Relaxed structures from a DFT study of Li on Al's site in AlN (P63mc)

They can include metastable forms and reference structures, such as a clean host or a free molecule. Learned potentials proposed many of the starting structures, and made any amorphous part.

A periodic cell (Al31LiN32, net moment 2 μB), relaxed in DD-RSH-CAM:
64
Lattice="7.7677 2.6908 -4.9791 -1.5535 8.0724 -4.9791 7.7677 2.6908 4.9791" pbc="T T T"
N 4.655 9.857 -8.051
N 7.77 9.853 -8.051
Al 3.102 8.964 -7.456
Al 6.211 8.972 -7.467
N 4.647 6.277 -5.562
N 7.763 6.518 -5.643
N 3.133 8.97 -5.559
N 6.212 8.977 -5.566
N 9.328 8.968 -5.565
N 10.87 11.643 -5.562
Li 7.778 4.349 -5.165
Al 0.005 7.19 -4.983
Al 3.093 7.178 -4.976
Al 6.143 7.207 -4.951
Al 4.66 9.873 -4.968
Al 7.769 9.86 -4.97
Al 10.879 9.871 -4.968
Al 12.42 12.575 -4.979
Al 9.386 7.197 -4.945
N 1.556 4.483 -3.081
N 4.644 4.485 -3.069
N 10.889 4.484 -3.068
N 3.104 7.173 -3.075
N 6.204 7.179 -3.068
N 9.322 7.176 -3.066
N 12.421 7.182 -3.079
N 4.662 9.867 -3.077
N 7.767 9.861 -3.08
N 10.872 9.864 -3.071
N 13.967 9.873 -3.086
N 7.767 4.488 -2.835
Al 3.1 3.578 -2.484
Al 6.156 3.554 -2.482
Al 9.379 3.553 -2.48
Al 1.555 6.271 -2.489
Al 4.649 6.271 -2.48
Al 7.763 6.343 -2.451
Al 10.883 6.271 -2.473
Al 3.117 8.968 -2.479
Al 6.211 8.987 -2.478
Al 9.321 8.981 -2.474
Al 12.423 8.967 -2.483
N 1.661 0.847 -0.6
N 3.117 3.585 -0.583
N 6.212 3.591 -0.583
N 9.325 3.581 -0.582
N 13.875 6.235 -0.6
N 4.657 6.278 -0.586
N 7.76 6.28 -0.564
N 10.854 6.274 -0.583
N 9.325 8.949 -0.583
N 6.211 8.971 -0.585
Al 3.11 1.777 0.001
Al 4.662 4.488 0.011
Al 7.769 4.474 0.013
Al 10.881 4.485 0.006
Al 6.197 7.188 0.001
Al 9.327 7.175 0.005
Al 12.423 7.162 0.002
N 7.766 4.482 1.919
N 10.879 4.486 1.898
Al 7.76 6.282 2.415
Al 6.201 3.587 2.53
Al 9.335 3.584 2.531

A periodic cell (Al31LiN32, charge -1, net moment 1 μB), relaxed in DD-RSH-CAM:
64
Lattice="7.7677 2.6908 -4.9791 -1.5535 8.0724 -4.9791 7.7677 2.6908 4.9791" pbc="T T T"
N 4.648 9.855 -8.057
N 7.767 9.85 -8.052
Al 3.096 8.962 -7.46
Al 6.207 8.966 -7.462
N 4.65 6.279 -5.566
N 7.758 6.4 -5.584
N 3.123 8.97 -5.564
N 6.198 8.988 -5.568
N 9.331 8.979 -5.566
N 10.865 11.637 -5.566
Li 7.757 4.481 -5.179
Al 0 7.189 -4.989
Al 3.099 7.173 -4.982
Al 6.222 7.173 -4.991
Al 9.294 7.167 -4.989
Al 4.657 9.867 -4.973
Al 7.763 9.854 -4.978
Al 10.868 9.864 -4.974
Al 12.416 12.574 -4.989
N 1.545 4.479 -3.081
N 4.637 4.485 -3.076
N 10.883 4.483 -3.073
N 3.099 7.173 -3.079
N 6.198 7.185 -3.076
N 9.319 7.183 -3.077
N 12.412 7.179 -3.082
N 4.656 9.867 -3.081
N 7.761 9.857 -3.084
N 10.867 9.865 -3.073
N 13.965 9.868 -3.082
N 7.761 4.481 -2.839
Al 9.377 3.549 -2.485
Al 3.087 3.582 -2.486
Al 6.146 3.552 -2.488
Al 1.552 6.263 -2.483
Al 4.653 6.277 -2.491
Al 7.759 6.345 -2.488
Al 10.868 6.277 -2.482
Al 3.114 8.968 -2.483
Al 6.204 8.98 -2.486
Al 9.317 8.973 -2.481
Al 12.422 8.966 -2.483
Al -0.012 3.588 -2.444
N 1.658 0.83 -0.607
N 3.104 3.587 -0.588
N 6.2 3.589 -0.59
N 9.319 3.581 -0.588
N 13.866 6.216 -0.605
N 4.652 6.276 -0.591
N 7.753 6.281 -0.589
N 10.846 6.273 -0.588
N 9.322 8.945 -0.585
N 6.208 8.962 -0.589
Al 3.09 1.777 -0.009
Al 4.645 4.485 0.005
Al 7.76 4.483 0.009
Al 10.877 4.484 0.001
Al 6.199 7.178 0.005
Al 9.313 7.167 0.006
Al 12.429 7.16 -0.012
N 7.759 4.483 1.903
N 10.874 4.485 1.895
Al 6.202 3.588 2.534
Al 9.317 3.583 2.532

A periodic cell (Al31LiN32, charge -2), relaxed in DD-RSH-CAM:
64
Lattice="7.7677 2.6908 -4.9791 -1.5535 8.0724 -4.9791 7.7677 2.6908 4.9791" pbc="T T T"
N 4.657 9.864 -8.051
N 7.77 9.86 -8.049
Al 3.108 8.976 -7.457
Al 6.213 8.973 -7.462
N 4.655 6.28 -5.562
N 7.762 6.409 -5.6
N 3.128 8.969 -5.56
N 6.203 8.992 -5.565
N 9.34 8.981 -5.562
N 10.873 11.636 -5.561
Li 7.766 4.489 -4.957
Al 0.005 7.201 -4.984
Al 3.105 7.176 -4.978
Al 6.235 7.173 -4.985
Al 9.292 7.164 -4.984
Al 4.659 9.875 -4.969
Al 7.772 9.862 -4.977
Al 10.876 9.864 -4.969
Al 12.423 12.586 -4.984
N 1.56 4.486 -3.078
N 4.652 4.488 -3.072
N 10.882 4.485 -3.069
N 3.105 7.176 -3.075
N 6.207 7.181 -3.072
N 9.321 7.179 -3.073
N 12.416 7.185 -3.081
N 4.661 9.859 -3.078
N 7.766 9.854 -3.084
N 10.87 9.868 -3.066
N 13.966 9.871 -3.081
N 7.768 4.485 -2.918
Al 3.107 3.587 -2.484
Al 6.235 3.602 -2.496
Al 9.3 3.6 -2.493
Al 1.55 6.274 -2.48
Al 4.665 6.276 -2.491
Al 7.765 6.253 -2.495
Al 10.871 6.277 -2.482
Al 3.109 8.973 -2.479
Al 6.214 8.97 -2.484
Al 9.315 8.964 -2.478
Al 12.428 8.968 -2.478
Al -0.003 3.584 -2.447
N 1.668 0.831 -0.623
N 3.105 3.589 -0.585
N 6.192 3.583 -0.571
N 9.338 3.576 -0.571
N 13.865 6.215 -0.622
N 4.661 6.278 -0.587
N 7.76 6.299 -0.57
N 10.849 6.274 -0.585
N 9.331 8.95 -0.581
N 6.213 8.97 -0.585
Al 3.088 1.777 -0.005
Al 4.652 4.48 0.006
Al 7.765 4.485 -0.026
Al 10.879 4.481 0.002
Al 6.214 7.184 0.006
Al 9.313 7.171 0.01
Al 12.441 7.156 -0.006
N 7.766 4.485 1.891
N 10.883 4.491 1.896
Al 6.216 3.591 2.532
Al 9.319 3.588 2.528

A periodic cell (Al31LiN32, charge -1, net moment 1 μB), relaxed in DD-RSH-CAM:
64
Lattice="7.7677 2.6908 -4.9791 -1.5535 8.0724 -4.9791 7.7677 2.6908 4.9791" pbc="T T T"
N 4.662 9.864 -8.041
N 7.774 9.857 -8.046
Al 3.101 8.974 -7.45
Al 6.225 8.968 -7.451
N 4.656 6.29 -5.559
N 7.758 6.401 -5.601
N 3.126 8.974 -5.559
N 6.209 8.991 -5.559
N 9.34 8.983 -5.56
N 10.884 11.654 -5.562
Al 0.017 7.196 -4.977
Al 3.099 7.187 -4.975
Al 6.238 7.18 -4.977
Al 9.295 7.17 -4.983
Al 4.663 9.866 -4.976
Al 7.776 9.866 -4.974
Al 10.875 9.861 -4.967
Al 4.601 4.528 -4.941
Li 7.927 4.572 -4.912
Al 12.446 12.494 -4.938
N 1.562 4.485 -3.08
N 4.655 4.491 -3.062
N 10.881 4.487 -3.068
N 3.107 7.178 -3.074
N 6.208 7.184 -3.067
N 9.319 7.179 -3.072
N 12.415 7.187 -3.085
N 4.662 9.861 -3.08
N 7.767 9.856 -3.082
N 10.873 9.872 -3.068
N 13.969 9.87 -3.08
N 7.757 4.475 -2.936
Al 0 3.592 -2.451
Al 3.101 3.585 -2.474
Al 6.233 3.6 -2.469
Al 9.302 3.594 -2.492
Al 1.554 6.274 -2.478
Al 4.666 6.289 -2.481
Al 7.764 6.253 -2.496
Al 10.865 6.278 -2.491
Al 3.106 8.971 -2.487
Al 6.22 8.97 -2.485
Al 9.317 8.966 -2.478
Al 12.428 8.975 -2.481
N 13.762 6.156 -0.677
N 1.659 0.829 -0.622
N 3.104 3.588 -0.581
N 6.194 3.585 -0.555
N 9.345 3.58 -0.573
N 4.663 6.285 -0.583
N 7.768 6.292 -0.576
N 10.867 6.275 -0.586
N 9.336 8.948 -0.58
N 6.224 8.963 -0.581
Al 3.09 1.777 -0.002
Al 4.644 4.488 -0.002
Al 7.777 4.486 -0.032
Al 10.879 4.481 0.009
Al 6.224 7.171 0.01
Al 9.311 7.173 0.01
N 7.774 4.489 1.89
N 10.883 4.493 1.898
Al 6.221 3.597 2.404
Al 9.327 3.583 2.527

A periodic cell (Al31LiN32, charge +2), relaxed in DD-RSH-CAM:
64
Lattice="7.7677 2.6908 -4.9791 -1.5535 8.0724 -4.9791 7.7677 2.6908 4.9791" pbc="T T T"
N 4.661 9.882 -8.053
N 7.764 9.879 -8.062
Al 3.099 8.977 -7.466
Al 6.218 8.962 -7.441
N 7.778 6.432 -5.608
N 3.099 8.994 -5.564
N 6.211 8.99 -5.569
N 9.347 9.005 -5.562
N 4.634 6.32 -5.548
N 10.92 11.708 -5.541
Al 6.247 7.189 -4.978
Al 9.288 7.213 -4.96
Al 7.781 9.845 -4.993
Al 4.702 9.857 -4.982
Al 10.873 9.873 -4.954
Al 3.071 7.232 -4.946
Al 12.518 12.385 -4.916
Al 4.363 4.693 -4.823
Li 7.777 4.83 -4.675
N 1.575 4.511 -3.079
N 3.119 7.191 -3.059
N 6.213 7.164 -3.084
N 9.335 7.2 -3.053
N 4.672 9.848 -3.085
N 7.757 9.845 -3.089
N 10.877 9.883 -3.058
N 13.967 9.871 -3.06
N 4.655 4.481 -3.049
N 10.887 4.497 -3.043
N 12.452 7.168 -3.02
N 7.775 4.499 -2.821
Al 0.005 3.615 -2.459
Al 1.568 6.29 -2.468
Al 4.681 6.305 -2.453
Al 7.774 6.298 -2.461
Al 10.866 6.315 -2.451
Al 6.223 8.924 -2.489
Al 3.135 8.967 -2.45
Al 9.323 8.986 -2.487
Al 12.432 8.986 -2.468
Al 3.075 3.585 -2.447
Al 6.236 3.6 -2.449
Al 9.31 3.593 -2.446
N 14.903 6 -0.787
N 3.101 3.619 -0.559
N 4.646 6.274 -0.566
N 7.781 6.315 -0.579
N 10.874 6.295 -0.558
N 6.212 8.804 -0.586
N 9.299 9.018 -0.576
N 6.168 3.576 -0.534
N 9.383 3.578 -0.536
Al 7.782 4.511 -0.146
Al 4.657 4.529 0.027
Al 10.906 4.497 0.032
Al 6.218 7.083 0.042
Al 9.278 7.191 0.023
Al 7.69 9.681 0.054
Al 3.403 1.998 0.156
N 7.77 4.554 1.76
N 10.847 4.482 1.955
Al 6.294 3.59 2.237
Al 9.245 3.581 2.219
N 8.396 3.308 4.19

A periodic cell (Al31LiN32, charge +2), relaxed in r2SCAN:
64
Lattice="7.7677 2.6908 -4.9791 -1.5535 8.0724 -4.9791 7.7677 2.6908 4.9791" pbc="T T T"
N 7.766 9.88 -8.052
N 4.664 9.882 -8.043
Al 3.103 8.983 -7.461
Al 6.219 8.964 -7.435
N 7.779 6.4 -5.613
N 3.113 8.993 -5.557
N 6.215 8.99 -5.553
N 4.642 6.322 -5.548
N 9.342 9.011 -5.548
N 10.908 11.716 -5.531
Al 6.249 7.185 -4.98
Al 9.283 7.217 -4.959
Al 4.707 9.872 -4.963
Al 7.777 9.86 -4.973
Al 3.076 7.228 -4.936
Al 10.878 9.885 -4.947
Al 12.523 12.405 -4.914
Al 4.37 4.684 -4.833
Li 7.8 4.799 -4.708
N 1.579 4.519 -3.079
N 4.667 4.48 -3.052
N 6.212 7.153 -3.091
N 9.331 7.203 -3.057
N 4.677 9.869 -3.051
N 7.747 9.864 -3.054
N 10.874 9.889 -3.052
N 13.964 9.872 -3.052
N 10.877 4.494 -3.045
N 3.118 7.197 -3.048
N 12.444 7.175 -3.013
N 7.774 4.484 -2.867
Al 0.008 3.625 -2.472
Al 1.562 6.296 -2.46
Al 7.774 6.29 -2.477
Al 10.861 6.315 -2.452
Al 6.22 8.905 -2.476
Al 9.322 8.993 -2.477
Al 12.427 8.992 -2.466
Al 3.079 3.595 -2.449
Al 6.234 3.591 -2.449
Al 9.312 3.585 -2.445
Al 4.677 6.304 -2.449
Al 3.133 8.975 -2.436
N 3.092 3.623 -0.559
N 4.64 6.265 -0.563
N 7.782 6.313 -0.599
N 10.868 6.288 -0.561
N 6.212 8.784 -0.582
N 9.307 9.024 -0.573
N 6.174 3.58 -0.541
N 9.377 3.578 -0.544
Al 7.785 4.514 -0.142
Al 4.661 4.519 0.039
Al 10.894 4.495 0.046
Al 6.218 7.074 0.05
Al 9.273 7.202 0.02
Al 3.394 1.988 0.147
Al 7.686 9.703 0.054
N 7.769 4.595 1.736
N 10.849 4.492 1.967
Al 6.307 3.64 2.285
Al 9.229 3.629 2.273
N 7.134 3.214 4.076
N 8.412 3.212 4.07
